Relaxed structures: Ru3Ni

In Ru3Ni, every Ni atom was replaced by Rh or Ir. Each began in the structure of Ru3Ni, and the atoms and the lattice relaxed within its symmetry.

Ru3Ni (Pmm2), relaxed in LDA (VASP):
{"group": "Pmm2", "cell": {"a": 2.664, "b": 4.137, "c": 4.525}, "sites": [["Ni", "1a", 0, 0, 0.667], ["Ru", "1b", 0, 0.5, 0.3424], ["Ru", "1c", 0.5, 0, 0.1656], ["Ru", "1d", 0.5, 0.5, 0.825]]}

Ru3Ni (Pmm2), relaxed in r2SCAN+rVV10 (our DFT code):
{"group": "Pmm2", "cell": {"a": 2.684, "b": 4.165, "c": 4.557}, "sites": [["Ni", "1a", 0, 0, 0.6672], ["Ru", "1b", 0, 0.5, 0.3429], ["Ru", "1c", 0.5, 0, 0.1654], ["Ru", "1d", 0.5, 0.5, 0.8245]]}

Ru3Ni (Pmm2), relaxed in BLYP (SIESTA):
{"group": "Pmm2", "cell": {"a": 2.76, "b": 4.268, "c": 4.693}, "sites": [["Ni", "1a", 0, 0, 0.6671], ["Ru", "1b", 0, 0.5, 0.3437], ["Ru", "1c", 0.5, 0, 0.165], ["Ru", "1d", 0.5, 0.5, 0.8242]]}

Ru3Rh (Pmm2), relaxed in LDA (VASP):
{"group": "Pmm2", "cell": {"a": 2.676, "b": 4.237, "c": 4.638}, "sites": [["Rh", "1a", 0, 0, 0.6665], ["Ru", "1b", 0, 0.5, 0.3334], ["Ru", "1c", 0.5, 0, 0.1657], ["Ru", "1d", 0.5, 0.5, 0.8344]]}

Ru3Rh (Pmm2), relaxed in r2SCAN+rVV10 (our DFT code):
{"group": "Pmm2", "cell": {"a": 2.695, "b": 4.264, "c": 4.671}, "sites": [["Rh", "1a", 0, 0, 0.6666], ["Ru", "1b", 0, 0.5, 0.3334], ["Ru", "1c", 0.5, 0, 0.1655], ["Ru", "1d", 0.5, 0.5, 0.8345]]}

Ru3Ir (Pmm2), held on the lattice of Ru3Ni, relaxed in r2SCAN (our DFT code):
{"group": "Pmm2", "cell": {"a": 2.691, "b": 4.176, "c": 4.571}, "sites": [["Ir", "1a", 0, 0, 0.6674], ["Ru", "1b", 0, 0.5, 0.3306], ["Ru", "1c", 0.5, 0, 0.1674], ["Ru", "1d", 0.5, 0.5, 0.8346]]}

Ru3Ir (Pmm2), held on the lattice of Ru3Ni, relaxed in PBEsol (our DFT code):
{"group": "Pmm2", "cell": {"a": 2.678, "b": 4.164, "c": 4.552}, "sites": [["Ir", "1a", 0, 0, 0.6673], ["Ru", "1b", 0, 0.5, 0.3307], ["Ru", "1c", 0.5, 0, 0.1674], ["Ru", "1d", 0.5, 0.5, 0.8346]]}

Ru3Ir (Pmm2), held on the lattice of Ru3Ni, relaxed in LDA (VASP):
{"group": "Pmm2", "cell": {"a": 2.664, "b": 4.137, "c": 4.524}, "sites": [["Ir", "1a", 0, 0, 0.6673], ["Ru", "1b", 0, 0.5, 0.3302], ["Ru", "1c", 0.5, 0, 0.1675], ["Ru", "1d", 0.5, 0.5, 0.835]]}

Ru3Ir (Pmm2), held on the lattice of Ru3Ni, relaxed in r2SCAN+rVV10 (our DFT code):
{"group": "Pmm2", "cell": {"a": 2.684, "b": 4.165, "c": 4.557}, "sites": [["Ir", "1a", 0, 0, 0.6674], ["Ru", "1b", 0, 0.5, 0.3306], ["Ru", "1c", 0.5, 0, 0.1674], ["Ru", "1d", 0.5, 0.5, 0.8345]]}

Ru3Ir (Pmm2), held on the lattice of Ru3Ni, relaxed in BLYP (SIESTA):
{"group": "Pmm2", "cell": {"a": 2.76, "b": 4.268, "c": 4.693}, "sites": [["Ir", "1a", 0, 0, 0.6673], ["Ru", "1b", 0, 0.5, 0.3304], ["Ru", "1c", 0.5, 0, 0.1676], ["Ru", "1d", 0.5, 0.5, 0.8347]]}
